Computed properties of AuPbSb (F-43m)

This crystal was built from AuSnSb (F-43m) by replacing Sn by Pb.

Structure relaxed by r2SCAN in the program VASP. Also run on that structure: RPA@r2SCAN (VASP). Relaxed separately: the hybrid HSE06 (VASP) and PBEsol (GPAW).

Computing times, on virtual CPUs of a shared Intel Xeon server
Method | k-points | One run
r2SCAN (VASP) | 10×10×10 | not given
r2SCAN (GPAW) | 10×10×10 | 2.9 min on 2 CPUs
PBEsol (GPAW) | 10×10×10 | 59 s on 2 CPUs
OFR2 (VASP) | 10×10×10 | not given
MS2 (GPAW) | 10×10×10 | 2.3 min on 2 CPUs
HSE06 (VASP) | 8×8×8 | not given
RPA@r2SCAN (VASP) | n/a | not given
One run is the wall time to compute the 3-atom cell from scratch, at fixed geometry with those k-points, plus any analysis of its bands, orbitals and charges, which differs between methods. HSE06 (VASP) takes its exact exchange from every second k-point along each axis. The RPA's time for a cell covers about twenty starts of its program, on the primitive cell and several k-meshes, which count as one run.

r2SCAN: This metal's shear constants change too much with the k-mesh or smearing to give. The RPA's numerical error is about 5 meV per atom in a crystal with a clear gap and 15 in one without, or at times three times that, so it doesn't resolve smaller differences. The Fermi velocity is from interpolated bands, which at times puts it 10 to 20% too low. HSE06 tends to make a metal's bands too wide and its moments too large, so a GGA is often nearer to measurement. The density of states is a broadened average over interpolated bands, and can be 20% or more from the value at the Fermi level itself.

Property | r2SCAN | HSE06 | PBEsol | RPA@r2SCAN
Formation energy (eV/atom) | −0.048 | −0.045 | −0.056 | 0.007
Volume per atom (Å³) | 27.47 | 27.27 | 26.58 | n/a
Bulk modulus (GPa) | 68 | n/a | n/a | n/a
Density of states at E_F (states/eV per atom) | 0.25 | 0.19 | 0.31 | n/a
Mean Fermi velocity (10⁵ m/s) | 7.0 | 8.0 | 7.2 | n/a

It has no band gap in r2SCAN. It has none in HSE06 either.

At 0 K, local-orbital optB88-vdW in the program SIESTA finds no imaginary vibration at the zone centre.

The crystal is cubic (F-43m). Its primitive cell in JSON:
{"lattice_angstrom": [[0.0, 3.4538, 3.4538], [3.4538, 0.0, 3.4538], [3.4538, 3.4538, 0.0]], "species": ["Pb", "Sb", "Au"], "fractional": [[0.75, 0.75, 0.75], [0.25, 0.25, 0.25], [0.0, 0.0, 0.0]]}